Orthorhombic TmEuIr2Ge4 from first principles

The starting structure is that of TmLaIr2Ge4 (Immm), with La replaced by Eu.

VASP relaxed the atoms and the lattice in PBE+U, with PBE PAW potentials (Ge_d, Eu, Tm_3, Ir), a 520 eV cutoff, Gaussian smearing of 0.1 eV, U = 6 eV on Eu f and 6×6×6 k-points along the computed cell's own vectors. The spins are collinear and spin–orbit coupling is left out, so no moment has an orbital part. An atom's moment is the part within a sphere round it, so the atoms' moments needn't add up to the cell's. In a test, a search of spin orders like the one below ended with antiparallel spins for three in four known antiferromagnets, and with parallel ones for seven in eight ferromagnets.

Computing times, on virtual CPUs of a shared server
Method | k-points | Work | Runs | Total CPU time
PBE+U (VASP) | 6×6×6 | 1 cell of 16 atoms, relaxed | 4 | 22 h
A total includes any relaxation, mostly from another method's geometry, and further runs for band edges, spin states, other properties or references, whose cells and meshes can differ.

The 4f electrons of Tm are frozen in the core, as in Tm³⁺, so no computed moment includes theirs. By Hund's rules the free ion has 7 μB, from spin and orbit together, and a crystal's field can lower that. The PBE+U formation energy is against the pure elements, each relaxed by the same method, and has no fitted corrections. In a test on known compounds, such values lay typically 0.05 eV per atom from measured enthalpies, and over 0.18 in one case of ten. It doesn't show whether the crystal is stable against other compounds.

The crystal is orthorhombic (Immm). Its 16-atom cell in POSCAR format:
TmEuIr2Ge4
1.0
-4.389 0 0
0 8.9086 0
2.1945 -4.4543 -8.1364
Ge Eu Tm Ir
8 2 2 4
Direct
0.8004 0.6484 0.6007
0.1996 0.3516 0.3993
0.1996 0.0477 0.3993
0.8004 0.9523 0.6007
0.5816 0.0816 0.1632
0.5813 0.5813 0.1626
0.4184 0.9184 0.8368
0.4187 0.4187 0.8374
0 0.2557 0
0 0.7443 0
0.2082 0.7082 0.4163
0.7918 0.2918 0.5837
0.3497 0.1003 0.6994
0.6503 0.8997 0.3006
0.3497 0.5991 0.6994
0.6503 0.4009 0.3006

Spin moments in μB, without the 4f electrons of Tm, in the same order of atoms:
PBE+U: 0.00 0.00 0.00 0.00 0.00 −0.01 0.00 −0.01 6.70 6.70 0.00 0.00 0.00 0.00 0.00 0.00

Property | Method and value
Net spin moment of the 16-atom cell, without the 4f electrons of Tm | PBE+U gives 14.15 μB
Formation energy | PBE+U gives −0.720 eV/atom
Volume | PBE+U gives 19.88 Å³ per atom

In PBE+U the state given has parallel spins, and no gap or one of under 0.1 eV. Its spins started with sizes of 7 μB on Eu. The crystal was first relaxed from a start with parallel spins, and one other pattern of signs was then tried at that geometry. The first state is the one given. The other had antiparallel spins that cancel, and lay within 1 meV per atom of Eu of it, above or below. So small a difference leaves the true order open. The relaxation kept the symmetry of the atoms and their starting spins. Any distortions of under 0.02 Å were then averaged out.